Relaxed structures: Ca2NCl

Films of Ca2NCl with (11-20) faces were cut to different thicknesses. Each has the bulk's composition, and bare surfaces. Indices refer to the conventional cell of the ordered crystal (P63/mmc). The in-plane lattice was held at the bulk's, and all atoms relaxed.

Ca2NCl (P63/mmc), relaxed in HSE06:
{"group": "P6_3/mmc", "cell": {"a": 3.646, "c": 13.273}, "sites": [["Ca", "4f", "1/3", "2/3", 0.592], ["Cl", "2c", "1/3", "2/3", 0.25], ["N", "2a", 0, 0, 0]]}

The (11-20) surface of Ca2NCl (P63/mmc), 3.6 Å film, relaxed in HSE06:
16
Lattice="13.2787 0 0 0 6.3138 0 0 0 14.8039" pbc="T T F"
Cl 9.959 0.574 6.294
Cl 3.32 5.74 6.294
Ca 1.324 1.445 6.678
Ca 5.316 1.445 6.678
Ca 7.963 4.869 6.678
Ca 11.955 4.869 6.678
N 0 3.157 7.145
N 6.639 3.157 7.145
N 0 0 7.659
N 6.639 0 7.659
Ca 7.963 1.712 8.125
Ca 11.955 1.712 8.125
Ca 1.324 4.602 8.125
Ca 5.316 4.602 8.125
Cl 3.32 2.583 8.509
Cl 9.959 3.731 8.509

The (11-20) surface of Ca2NCl (P63/mmc), 3.6 Å film, relaxed in PBEsol:
16
Lattice="13.1235 0 0 0 6.2489 0 0 0 14.8039" pbc="T T F"
Cl 9.843 0.609 6.335
Cl 3.281 5.639 6.335
Ca 1.319 1.433 6.66
Ca 5.242 1.433 6.66
Ca 7.881 4.816 6.66
Ca 11.804 4.816 6.66
N 0 3.124 7.171
N 6.562 3.124 7.171
N 0 0 7.633
N 6.562 0 7.633
Ca 7.881 1.691 8.144
Ca 11.804 1.691 8.144
Ca 1.319 4.557 8.144
Ca 5.242 4.557 8.144
Cl 3.281 2.515 8.469
Cl 9.843 3.734 8.469

The (11-20) surface of Ca2NCl (P63/mmc), 3.6 Å film, relaxed in r2SCAN:
16
Lattice="13.2215 0 0 0 6.3057 0 0 0 14.8039" pbc="T T F"
Cl 9.916 0.606 6.315
Cl 3.305 5.7 6.315
Ca 1.326 1.443 6.666
Ca 5.285 1.443 6.666
Ca 7.937 4.863 6.666
Ca 11.895 4.863 6.666
N 0 3.153 7.153
N 6.611 3.153 7.153
N 0 0 7.65
N 6.611 0 7.65
Ca 7.937 1.71 8.138
Ca 11.895 1.71 8.138
Ca 1.326 4.596 8.138
Ca 5.285 4.596 8.138
Cl 3.305 2.547 8.489
Cl 9.916 3.759 8.489

The (11-20) surface of Ca2NCl (P63/mmc), 5.4 Å film, relaxed in HSE06:
24
Lattice="13.2787 0 0 0 6.3138 0 0 0 16.6078" pbc="T T F"
Cl 9.959 0.465 6.097
Cl 3.32 5.849 6.097
Ca 1.173 1.316 6.563
Ca 5.466 1.316 6.563
Ca 7.812 4.998 6.563
Ca 12.106 4.998 6.563
N 0 3.157 6.751
N 6.639 3.157 6.751
N 0 0 8.304
N 6.639 0 8.304
Ca 7.933 2.025 8.304
Ca 11.985 2.025 8.304
Cl 3.32 2.296 8.304
Cl 9.959 4.018 8.304
Ca 1.294 4.288 8.304
Ca 5.346 4.288 8.304
N 0 3.157 9.857
N 6.639 3.157 9.857
Ca 1.173 1.316 10.045
Ca 5.466 1.316 10.045
Ca 7.812 4.998 10.045
Ca 12.106 4.998 10.045
Cl 9.959 0.465 10.511
Cl 3.32 5.849 10.511

The (11-20) surface of Ca2NCl (P63/mmc), 5.4 Å film, relaxed in PBEsol:
24
Lattice="13.1235 0 0 0 6.2489 0 0 0 16.6078" pbc="T T F"
Cl 9.843 0.551 6.226
Cl 3.281 5.698 6.226
Ca 1.167 1.286 6.587
Ca 5.394 1.286 6.587
Ca 7.729 4.962 6.587
Ca 11.956 4.962 6.587
N 0 3.124 6.776
N 6.562 3.124 6.776
N 0 0 8.304
N 6.562 0 8.304
Ca 7.872 2.001 8.304
Ca 11.813 2.001 8.304
Cl 3.281 2.234 8.304
Cl 9.843 4.014 8.304
Ca 1.311 4.248 8.304
Ca 5.251 4.248 8.304
N 0 3.124 9.832
N 6.562 3.124 9.832
Ca 1.167 1.286 10.021
Ca 5.394 1.286 10.021
Ca 7.729 4.962 10.021
Ca 11.956 4.962 10.021
Cl 9.843 0.551 10.381
Cl 3.281 5.698 10.381

The (11-20) surface of Ca2NCl (P63/mmc), 5.4 Å film, relaxed in r2SCAN:
24
Lattice="13.2215 0 0 0 6.3057 0 0 0 16.6078" pbc="T T F"
Cl 9.916 0.554 6.218
Cl 3.305 5.751 6.218
Ca 1.174 1.306 6.572
Ca 5.437 1.306 6.572
Ca 7.785 5 6.572
Ca 12.047 5 6.572
N 0 3.153 6.759
N 6.611 3.153 6.759
N 0 0 8.304
N 6.611 0 8.304
Ca 7.925 2.014 8.304
Ca 11.907 2.014 8.304
Cl 3.305 2.272 8.304
Cl 9.916 4.034 8.304
Ca 1.314 4.292 8.304
Ca 5.296 4.292 8.304
N 0 3.153 9.849
N 6.611 3.153 9.849
Ca 1.174 1.306 10.035
Ca 5.437 1.306 10.035
Ca 7.785 5 10.035
Ca 12.047 5 10.035
Cl 9.916 0.554 10.39
Cl 3.305 5.751 10.39

The (11-20) surface of Ca2NCl (P63/mmc), 7.2 Å film, relaxed in HSE06:
32
Lattice="13.2787 0 0 0 6.3138 0 0 0 18.4117" pbc="T T F"
Cl 9.959 0.494 6.038
Cl 3.32 5.82 6.038
Ca 1.186 1.311 6.537
Ca 5.454 1.311 6.537
Ca 7.825 5.002 6.537
Ca 12.093 5.002 6.537
N 0 3.157 6.883
N 6.639 3.157 6.883
N 0 0 8.071
N 6.639 0 8.071
Cl 3.32 2.295 8.244
Cl 9.959 4.019 8.244
Ca 7.902 1.989 8.3
Ca 12.016 1.989 8.3
Ca 1.263 4.325 8.3
Ca 5.377 4.325 8.3
Ca 1.263 1.168 10.112
Ca 5.377 1.168 10.112
Ca 7.902 5.146 10.112
Ca 12.016 5.146 10.112
Cl 9.959 0.862 10.167
Cl 3.32 5.451 10.167
N 0 3.157 10.341
N 6.639 3.157 10.341
N 0 0 11.529
N 6.639 0 11.529
Ca 7.825 1.846 11.874
Ca 12.093 1.846 11.874
Ca 1.186 4.468 11.874
Ca 5.454 4.468 11.874
Cl 3.32 2.663 12.374
Cl 9.959 3.651 12.374

The (11-20) surface of Ca2NCl (P63/mmc), 7.2 Å film, relaxed in PBEsol:
32
Lattice="13.1235 0 0 0 6.2489 0 0 0 18.4117" pbc="T T F"
Cl 9.843 0.621 6.259
Cl 3.281 5.628 6.259
Ca 1.186 1.285 6.576
Ca 5.375 1.285 6.576
Ca 7.748 4.964 6.576
Ca 11.937 4.964 6.576
N 0 3.124 6.914
N 6.562 3.124 6.914
N 0 0 8.081
N 6.562 0 8.081
Cl 3.281 2.25 8.23
Cl 9.843 3.999 8.23
Ca 7.839 1.96 8.304
Ca 11.847 1.96 8.304
Ca 1.277 4.289 8.304
Ca 5.285 4.289 8.304
Ca 1.277 1.164 10.107
Ca 5.285 1.164 10.107
Ca 7.839 5.085 10.107
Ca 11.847 5.085 10.107
Cl 9.843 0.874 10.182
Cl 3.281 5.375 10.182
N 0 3.124 10.331
N 6.562 3.124 10.331
N 0 0 11.498
N 6.562 0 11.498
Ca 7.748 1.839 11.836
Ca 11.937 1.839 11.836
Ca 1.186 4.41 11.836
Ca 5.375 4.41 11.836
Cl 3.281 2.504 12.152
Cl 9.843 3.745 12.152

The (11-20) surface of Ca2NCl (P63/mmc), 7.2 Å film, relaxed in r2SCAN:
32
Lattice="13.2215 0 0 0 6.3057 0 0 0 18.4117" pbc="T T F"
Cl 9.916 0.619 6.222
Cl 3.305 5.687 6.222
Ca 1.194 1.301 6.555
Ca 5.417 1.301 6.555
Ca 7.805 5.005 6.555
Ca 12.027 5.005 6.555
N 0 3.153 6.882
N 6.611 3.153 6.882
N 0 0 8.075
N 6.611 0 8.075
Cl 3.305 2.276 8.236
Cl 9.916 4.029 8.236
Ca 7.89 1.978 8.288
Ca 11.942 1.978 8.288
Ca 1.279 4.328 8.288
Ca 5.332 4.328 8.288
Ca 1.279 1.175 10.123
Ca 5.332 1.175 10.123
Ca 7.89 5.131 10.123
Ca 11.942 5.131 10.123
Cl 9.916 0.876 10.176
Cl 3.305 5.429 10.176
N 0 3.153 10.337
N 6.611 3.153 10.337
N 0 0 11.53
N 6.611 0 11.53
Ca 7.805 1.852 11.857
Ca 12.027 1.852 11.857
Ca 1.194 4.454 11.857
Ca 5.417 4.454 11.857
Cl 3.305 2.534 12.189
Cl 9.916 3.772 12.189

The (11-20) surface of Ca2NCl (P63/mmc), 9.0 Å film, relaxed in HSE06:
40
Lattice="13.2787 0 0 0 6.3138 0 0 0 20.2156" pbc="T T F"
Cl 9.959 0.46 5.96
Cl 3.32 5.854 5.96
Ca 1.186 1.299 6.541
Ca 5.454 1.299 6.541
Ca 7.825 5.015 6.541
Ca 12.093 5.015 6.541
N 0 3.157 6.783
N 6.639 3.157 6.783
N 0 0 8.206
N 6.639 0 8.206
Cl 3.32 2.223 8.25
Cl 9.959 4.091 8.25
Ca 7.906 2.059 8.278
Ca 12.012 2.059 8.278
Ca 1.267 4.255 8.278
Ca 5.372 4.255 8.278
Cl 9.959 0.917 10.108
Ca 1.18 1.114 10.108
Ca 5.46 1.114 10.108
N 0 3.157 10.108
N 6.639 3.157 10.108
Ca 7.819 5.2 10.108
Ca 12.099 5.2 10.108
Cl 3.32 5.397 10.108
Ca 7.906 2.059 11.937
Ca 12.012 2.059 11.937
Ca 1.267 4.255 11.937
Ca 5.372 4.255 11.937
N 0 0 12.009
N 6.639 0 12.009
Cl 3.32 2.223 11.966
Cl 9.959 4.091 11.966
N 0 3.157 13.432
N 6.639 3.157 13.432
Ca 1.186 1.299 13.674
Ca 5.454 1.299 13.674
Ca 7.825 5.015 13.674
Ca 12.093 5.015 13.674
Cl 9.959 0.46 14.256
Cl 3.32 5.854 14.256

The (11-20) surface of Ca2NCl (P63/mmc), 9.0 Å film, relaxed in PBEsol:
40
Lattice="13.1235 0 0 0 6.2489 0 0 0 20.2156" pbc="T T F"
Cl 9.843 0.595 6.197
Cl 3.281 5.654 6.197
Ca 1.185 1.268 6.594
Ca 5.376 1.268 6.594
Ca 7.747 4.981 6.594
Ca 11.938 4.981 6.594
N 0 3.124 6.821
N 6.562 3.124 6.821
N 0 0 8.224
N 6.562 0 8.224
Ca 7.844 2.032 8.292
Ca 11.841 2.032 8.292
Cl 3.281 2.177 8.279
Cl 9.843 4.072 8.279
Ca 1.282 4.216 8.292
Ca 5.28 4.216 8.292
Cl 9.843 0.912 10.108
Ca 1.176 1.103 10.108
Ca 5.386 1.103 10.108
N 0 3.124 10.108
N 6.562 3.124 10.108
Ca 7.738 5.146 10.108
Ca 11.947 5.146 10.108
Cl 3.281 5.337 10.108
Ca 7.844 2.032 11.924
Ca 11.841 2.032 11.924
Cl 3.281 2.177 11.937
Cl 9.843 4.072 11.937
Ca 1.282 4.216 11.924
Ca 5.28 4.216 11.924
N 0 0 11.992
N 6.562 0 11.992
N 0 3.124 13.394
N 6.562 3.124 13.394
Ca 1.185 1.268 13.622
Ca 5.376 1.268 13.622
Ca 7.747 4.981 13.622
Ca 11.938 4.981 13.622
Cl 9.843 0.595 14.019
Cl 3.281 5.654 14.019

The (11-20) surface of Ca2NCl (P63/mmc), 9.0 Å film, relaxed in r2SCAN:
40
Lattice="13.2215 0 0 0 6.3057 0 0 0 20.2156" pbc="T T F"
Cl 9.916 0.597 6.16
Cl 3.305 5.709 6.16
Ca 1.191 1.286 6.562
Ca 5.419 1.286 6.562
Ca 7.802 5.02 6.562
Ca 12.03 5.02 6.562
N 0 3.153 6.786
N 6.611 3.153 6.786
N 0 0 8.208
N 6.611 0 8.208
Ca 7.896 2.049 8.272
Ca 11.937 2.049 8.272
Cl 3.305 2.206 8.262
Cl 9.916 4.1 8.262
Ca 1.285 4.257 8.272
Ca 5.326 4.257 8.272
Cl 9.916 0.92 10.108
Ca 1.18 1.115 10.108
Ca 5.431 1.115 10.108
N 0 3.153 10.108
N 6.611 3.153 10.108
Ca 7.791 5.191 10.108
Ca 12.042 5.191 10.108
Cl 3.305 5.386 10.108
Ca 7.896 2.049 11.943
Ca 11.937 2.049 11.943
Ca 1.285 4.257 11.943
Ca 5.326 4.257 11.943
N 0 0 12.007
N 6.611 0 12.007
Cl 3.305 2.206 11.953
Cl 9.916 4.1 11.953
N 0 3.153 13.43
N 6.611 3.153 13.43
Ca 1.191 1.286 13.653
Ca 5.419 1.286 13.653
Ca 7.802 5.02 13.653
Ca 12.03 5.02 13.653
Cl 9.916 0.597 14.055
Cl 3.305 5.709 14.055
